Computed properties of MgZr4Co5 (P4/mmm)

MgZr4Co5 was derived from MgTi4Co5 (P4/mmm) by replacing Ti by Zr.

The geometry is from PBEsol (VASP, 500 eV cutoff) under symmetry constraints. Values from the machine-learned potential SevenNet-0 and MS1 (VASP) follow a separate relaxation.

Computing times, on virtual CPUs of a shared Intel Xeon server
Method | k-points | One run
PBEsol (VASP) | 10×10×2 | not given
MS1 (VASP) | 10×10×2 | not given
r2SCAN (VASP) | 10×10×2 | not given
SevenNet-0 | n/a | under 1 s on 1 CPU
PBEsol+DMFT (w2dynamics) | 12×12×2 | 9 min on 16 CPUs
One run is the wall time to compute the 10-atom cell from scratch, at fixed geometry with those k-points, plus any analysis of its bands, orbitals and charges, which differs between methods. DMFT's k-points and times are for primitive cells, which can have fewer atoms, and one run covers its bands and all the iterations of its loop.

The anisotropy is the energy with the spins across an axis, as a mean over such directions, less that with them along it. Here that axis is the crystal's main axis of symmetry. It is the spin-orbit part alone, with no dipolar or shape energy, for a perfectly ordered crystal at 0 K, from the magnetic force theorem on a finer k-mesh than the one listed (in the first method, 21×21×4). In tests on 17 metals, PBEsol gave the measured sign for 16, but came within a factor of two for only 10. MS1 is a meta-GGA “made simple”, with one fitted parameter. The spins were started parallel, and another order may lie lower.

Property | PBEsol | SevenNet-0 | MS1
Formation energy (eV/atom) | −0.248 | −0.213 | n/a
Spin moment per atom (μB) | 0.21 | n/a | 0.45
Volume per atom (Å³) | 15.18 | 16.30 | n/a
Magnetocrystalline anisotropy (positive for an easy axis), in meV/atom | −0.003 | n/a | n/a

It has no band gap in PBEsol, and the states at the Fermi level are mainly Co d and Zr d. LDA in the program GPAW disagrees on the spin moment per atom, giving 0.00 μB. Dynamical mean-field theory (PBEsol+DMFT in w2dynamics; U = 7.3 eV and J = 0.88 eV on Co d) describes the paramagnet at 600 K. Such results depend on U and J. The paramagnet is a Fermi liquid. It has a mass enhancement of 1.6 and no large unscreened d moment.

At 0 K, SevenNet-0 finds it unstable, with imaginary vibration in a supercell of 40 atoms (down to 66i cm⁻¹).

The crystal is tetragonal (P4/mmm). Its primitive cell in extended XYZ format, in Å:
10
Lattice="3.1353 0 0 0 3.1353 0 0 0 15.4455" pbc="T T T"
Mg 0 0 0
Zr 0 0 2.976
Zr 0 0 12.47
Zr 0 0 6.147
Zr 0 0 9.299
Co 1.568 1.568 7.723
Co 1.568 1.568 1.604
Co 1.568 1.568 13.841
Co 1.568 1.568 4.567
Co 1.568 1.568 10.879